Relaxed structures: Ta3Au

In Ta3Au, one Au atom in 16 was replaced by Sn or Sb. All runs used one cell of 64 atoms, in which the atoms and the lattice relaxed.

Ta3Au (Pm-3n), relaxed in HSE12s:
{"group": "Pm-3n", "cell": {"a": 5.212}, "sites": [["Au", "2a", 0, 0, 0], ["Ta", "6d", 0, 0.25, 0.5]]}

Sn substituting for Au in Ta3Au (Pm-3n), 1 in 16, relaxed in r2SCAN:
{"group": "Pm-3", "cell": {"a": 10.429}, "sites": [["Au", "1b", 0.5, 0.5, 0.5], ["Au", "3c", 0, 0.5, 0.5], ["Au", "3d", 0, 0, 0.5], ["Au", "8i", 0.2505, 0.2505, 0.2505], ["Sn", "1a", 0, 0, 0], ["Ta", "12j", 0, 0.2463, 0.1278], ["Ta", "12j", 0, 0.2534, 0.377], ["Ta", "12k", 0.125, 0.5, 0.2505], ["Ta", "12k", 0.2489, 0.3747, 0.5]]}

Sn substituting for Au in Ta3Au (Pm-3n), 1 in 16, relaxed in PBEsol:
{"group": "Pm-3", "cell": {"a": 10.365}, "sites": [["Au", "1b", 0.5, 0.5, 0.5], ["Au", "3c", 0, 0.5, 0.5], ["Au", "3d", 0, 0, 0.5], ["Au", "8i", 0.2505, 0.2505, 0.2505], ["Sn", "1a", 0, 0, 0], ["Ta", "12j", 0, 0.2478, 0.1278], ["Ta", "12j", 0, 0.2526, 0.3769], ["Ta", "12k", 0.1251, 0.5, 0.2498], ["Ta", "12k", 0.2496, 0.3749, 0.5]]}

Sn substituting for Au in Ta3Au (Pm-3n), 1 in 16, relaxed in r2SCAN+SOC:
{"group": "Pm-3", "cell": {"a": 10.418}, "sites": [["Au", "1b", 0.5, 0.5, 0.5], ["Au", "3c", 0, 0.5, 0.5], ["Au", "3d", 0, 0, 0.5], ["Au", "8i", 0.2505, 0.2505, 0.2505], ["Sn", "1a", 0, 0, 0], ["Ta", "12j", 0, 0.2473, 0.1278], ["Ta", "12j", 0, 0.2528, 0.377], ["Ta", "12k", 0.1252, 0.5, 0.2501], ["Ta", "12k", 0.2494, 0.3749, 0.5]]}

Sn substituting for Au in Ta3Au (Pm-3n), 1 in 16, relaxed in HSE06:
{"group": "Pm-3", "cell": {"a": 10.436}, "sites": [["Au", "1b", 0.5, 0.5, 0.5], ["Au", "3c", 0, 0.5, 0.5], ["Au", "3d", 0, 0, 0.5], ["Au", "8i", 0.2506, 0.2506, 0.2506], ["Sn", "1a", 0, 0, 0], ["Ta", "12j", 0, 0.244, 0.1281], ["Ta", "12j", 0, 0.255, 0.3774], ["Ta", "12k", 0.1245, 0.5, 0.2509], ["Ta", "12k", 0.2484, 0.3739, 0.5]]}

Sb substituting for Au in Ta3Au (Pm-3n), 1 in 16, relaxed in r2SCAN:
{"group": "Pm-3", "cell": {"a": 10.428}, "sites": [["Au", "1b", 0.5, 0.5, 0.5], ["Au", "3c", 0, 0.5, 0.5], ["Au", "3d", 0, 0, 0.5], ["Au", "8i", 0.2506, 0.2506, 0.2506], ["Sb", "1a", 0, 0, 0], ["Ta", "12j", 0, 0.2459, 0.1277], ["Ta", "12j", 0, 0.2534, 0.3771], ["Ta", "12k", 0.1249, 0.5, 0.2503], ["Ta", "12k", 0.2488, 0.3746, 0.5]]}

Sb substituting for Au in Ta3Au (Pm-3n), 1 in 16, relaxed in PBEsol:
{"group": "Pm-3", "cell": {"a": 10.364}, "sites": [["Au", "1b", 0.5, 0.5, 0.5], ["Au", "3c", 0, 0.5, 0.5], ["Au", "3d", 0, 0, 0.5], ["Au", "8i", 0.2505, 0.2505, 0.2505], ["Sb", "1a", 0, 0, 0], ["Ta", "12j", 0, 0.2471, 0.1278], ["Ta", "12j", 0, 0.2527, 0.3771], ["Ta", "12k", 0.125, 0.5, 0.2497], ["Ta", "12k", 0.2496, 0.3748, 0.5]]}

Sb substituting for Au in Ta3Au (Pm-3n), 1 in 16, relaxed in r2SCAN+SOC:
{"group": "Pm-3", "cell": {"a": 10.417}, "sites": [["Au", "1b", 0.5, 0.5, 0.5], ["Au", "3c", 0, 0.5, 0.5], ["Au", "3d", 0, 0, 0.5], ["Au", "8i", 0.2506, 0.2506, 0.2506], ["Sb", "1a", 0, 0, 0], ["Ta", "12j", 0, 0.2466, 0.1277], ["Ta", "12j", 0, 0.2529, 0.3771], ["Ta", "12k", 0.125, 0.5, 0.2499], ["Ta", "12k", 0.2494, 0.3748, 0.5]]}

Sb substituting for Au in Ta3Au (Pm-3n), 1 in 16, relaxed in HSE12s:
{"group": "Pm-3", "cell": {"a": 10.432}, "sites": [["Au", "1b", 0.5, 0.5, 0.5], ["Au", "3c", 0, 0.5, 0.5], ["Au", "3d", 0, 0, 0.5], ["Au", "8i", 0.2506, 0.2506, 0.2506], ["Sb", "1a", 0, 0, 0], ["Ta", "12j", 0, 0.2436, 0.1277], ["Ta", "12j", 0, 0.2545, 0.3773], ["Ta", "12k", 0.1244, 0.5, 0.2504], ["Ta", "12k", 0.2487, 0.3739, 0.5]]}

Sb substituting for Au in Ta3Au (Pm-3n), 1 in 16, relaxed in HSE06:
{"group": "Pm-3", "cell": {"a": 10.435}, "sites": [["Au", "1b", 0.5, 0.5, 0.5], ["Au", "3c", 0, 0.5, 0.5], ["Au", "3d", 0, 0, 0.5], ["Au", "8i", 0.2506, 0.2506, 0.2506], ["Sb", "1a", 0, 0, 0], ["Ta", "12j", 0, 0.2434, 0.1278], ["Ta", "12j", 0, 0.2551, 0.3772], ["Ta", "12k", 0.1242, 0.5, 0.2507], ["Ta", "12k", 0.2484, 0.3736, 0.5]]}
